Computed properties of CoNiZnGa (I-4m2)

CoNiZnGa was derived from CoNiZnGe (I-4m2) by replacing Ge by Ga.

How was it computed?
Our DFT code relaxed the cell in PBEsol, with our DFT code's soft PAW datasets, plane waves to 420 eV, Gaussian smearing of 0.1 eV. A copy was also relaxed with the hybrid HSE06 (our DFT code), r2SCAN (VASP) and the hybrid HSE12s (our DFT code).

Computing times, on virtual CPUs of a shared AMD EPYC server
Method | k-points | One run
PBEsol (our DFT code) | 13×13×13 | 32 s on 1 CPU
MVS (VASP) | 13×13×13 | not given
r2SCAN (VASP) | 13×13×13 | not given
HSE06 (our DFT code) | 11×11×11 | 40 s on 6 CPUs
HSE12s (our DFT code) | 11×11×11 | 48 s on 6 CPUs
One run is the wall time to compute the 4-atom cell from scratch, at fixed geometry with those k-points, plus any analysis of its bands, orbitals and charges, which differs between methods.

The relaxed crystal lies within 0.1 Å of the higher symmetry F-43m. In a test of crystals so near a higher symmetry, about one in twenty had stopped over 1 meV per atom short of its minimum. PBEsol: This metal's shear constants change too much with the k-mesh or smearing to give. The properties listed below are for a state with no moment on Co or Ni. The Fermi velocity is from interpolated bands, which at times puts it 10 to 20% too low. HSE06 tends to make a metal's bands too wide and its moments too large, so a GGA is often nearer to measurement. HSE12s tends to make a metal's bands too wide and its moments too large, so a GGA is often nearer to measurement. HSE12s is a refit of the screened hybrid HSE06, with more exact exchange of half the range. The density of states is a broadened average over interpolated bands, and can be 20% or more from the value at the Fermi level itself.

What does the calculation predict?
Property | PBEsol | HSE06 | r2SCAN | HSE12s
Formation energy (eV/atom) | −0.283 | −0.128 | −0.209 | n/a
Volume per atom (Å³) | 11.48 | 11.63 | 11.59 | 11.58
Bulk modulus (GPa) | 186 | n/a | n/a | n/a
Density of states at E_F (states/eV per atom) | 0.65 | 0.35 | 0.61 | 0.35
Highest phonon at Γ (cm⁻¹) | 250 | 242 | n/a | n/a
Mean Fermi velocity (10⁵ m/s) | 3.4 | 4.7 | 3.4 | 4.2

It has no band gap in PBEsol, and the states at the Fermi level are mainly Co d and Ni d. It has none in HSE06 or HSE12s either. The machine-learned potential MACE-MPA-0 has no result, as it relaxes the parent to another structure.

What is known of its stability?
At 0 K, PBEsol finds no imaginary vibration at the zone centre.

Where are the atoms?
The crystal is tetragonal (I-4m2). Its primitive cell in fractional coordinates:
a, b, c = 4.018, 4.018, 4.018 Å; α, β, γ = 119.9°, 119.9°, 90.17°
Co 0 0 0
Ni 0.5 0.5 0
Zn 0.25 0.75 0.5
Ga 0.75 0.25 0.5